Relaxed structures: BaCr2As2

Films of BaCr2As2 with (101) faces were cut to different thicknesses. Each has the bulk's composition, and bare surfaces. The in-plane lattice was held at the bulk's, and all atoms relaxed.

The (101) surface of BaCr2As2 (I4/mmm), 3.9 Å film, spin-polarized, not the ground state, relaxed in PBE (VASP):
5
Lattice="4.1138 0 0 -2.0569 6.8183 0 0 0 15.7673" pbc="T T F"
As 0 5.865 6.616
Cr 2.057 4.567 6.882
Ba 0 1.241 7.884
Cr 0 4.732 8.885
As 2.057 3.435 9.152

The (101) surface of BaCr2As2 (I4/mmm), 7.8 Å film, spin-polarized, not the ground state, relaxed in PBE (VASP):
10
Lattice="4.1138 0 0 -2.0569 6.8183 0 0 0 19.6895" pbc="T T F"
As 0 5.766 6.535
Cr 2.057 4.564 6.968
Ba 0 1.195 7.839
Cr 0 4.978 8.908
As 2.057 3.641 9.265
As 2.057 0.082 10.424
Cr 2.057 5.563 10.781
Ba 0 2.528 11.851
Cr 0 5.976 12.722
As 2.057 4.775 13.154

The (101) surface of BaCr2As2 (I4/mmm), 11.8 Å film, spin-polarized, not the ground state, relaxed in PBE (VASP):
15
Lattice="4.1138 0 0 -2.0569 6.8183 0 0 0 23.6116" pbc="T T F"
As 0 5.782 6.529
Cr 2.057 4.574 6.963
Ba 0 1.202 7.839
Cr 0 4.98 8.902
As 2.057 3.671 9.274
As 2.057 0.059 10.433
Cr 2.057 5.583 10.825
Ba 0 2.482 11.806
Cr 0 6.199 12.786
As 2.057 4.905 13.179
As 2.057 1.292 14.338
Cr 2.057 6.801 14.709
Ba 0 3.761 15.773
Cr 2.057 0.389 16.648
As 2.057 6 17.082
